Magnetic moments of Ba2Ca2GdGe9 (R3m)

The starting structure is that of Ba2Ca3Al9 (R3m), with the Ca on one of its sites replaced by Gd, and Al replaced by Ge.

Method
VASP relaxed the atoms and the lattice in PBE+U, with PBE PAW potentials (Ca_pv, Ge_d, Ba_sv_GW, Gd), a 520 eV cutoff, Gaussian smearing of 0.1 eV, U = 6 eV on Gd f and 5×5×5 k-points along the computed cell's own vectors. The spins are collinear and spin–orbit coupling is left out, so no moment has an orbital part. An atom's moment is the part within a sphere round it, so the atoms' moments needn't add up to the cell's. In a test, a search of spin orders like the one below ended with antiparallel spins for three in four known antiferromagnets, and with parallel ones for seven in eight ferromagnets.

Computing times, on virtual CPUs of a shared Intel Xeon server
Method | k-points | Work | Runs | Total CPU time
PBE+U (VASP) | 5×5×5 | 1 cell of 14 atoms, relaxed | 10 | 35 h
A total includes any relaxation, mostly from another method's geometry, and further runs for band edges, spin states, other properties or references, whose cells and meshes can differ.

A machine-learned potential finds that the relaxed structure, once disturbed, distorts and gains about 23 meV per atom or more. The PBE+U formation energy is against the pure elements, each relaxed by the same method, and has no fitted corrections. In a test on known compounds, such values lay typically 0.05 eV per atom from measured enthalpies, and over 0.18 in one case of ten. It doesn't show whether the crystal is stable against other compounds.

Results
Property | Method and value
Net spin moment of the 14-atom cell | PBE+U gives 7.30 μB
Formation energy | PBE+U gives −0.359 eV/atom
Volume | PBE+U gives 24.33 Å³ per atom

In PBE+U the state given has parallel spins, and no gap or one of under 0.1 eV. Its spins started with sizes of 7 μB on Gd. The crystal was first relaxed from a start with parallel spins, and two other patterns of signs were then tried at that geometry. The first state is the one given. The nearest other had antiparallel spins that cancel, and lay 5 meV per atom of Gd above it. So small a difference leaves the true order open. The relaxation kept the symmetry of the atoms and their starting spins. Any distortions of under 0.02 Å were then averaged out.

Structure
The crystal is trigonal (R3m). Its 14-atom cell in POSCAR format:
Ba2Ca2GdGe9
1.0
-5.7083 0 0
2.8541 -4.9435 0
2.8541 1.6478 12.0716
Ca Ge Ba Gd
2 9 2 1
Direct
0.3717 0.6859 0.0576
0.628 0.314 0.9419
0.728 0.864 0.5921
0.258 0.129 0.387
0.4725 0.2363 0.2064
0.9701 0.2363 0.2064
0.9701 0.7339 0.2064
0.5396 0.7698 0.8054
0.0356 0.7698 0.8054
0.0356 0.2658 0.8054
0.9971 0.9985 0.9956
0.9967 0.4983 0.495
0.4335 0.2167 0.6502
0.5634 0.7817 0.3451

Spin moments in μB, in the same order of atoms:
PBE+U: 0.02 0.00 −0.01 −0.01 −0.01 −0.01 −0.01 0.00 0.00 0.00 0.00 0.00 0.00 6.98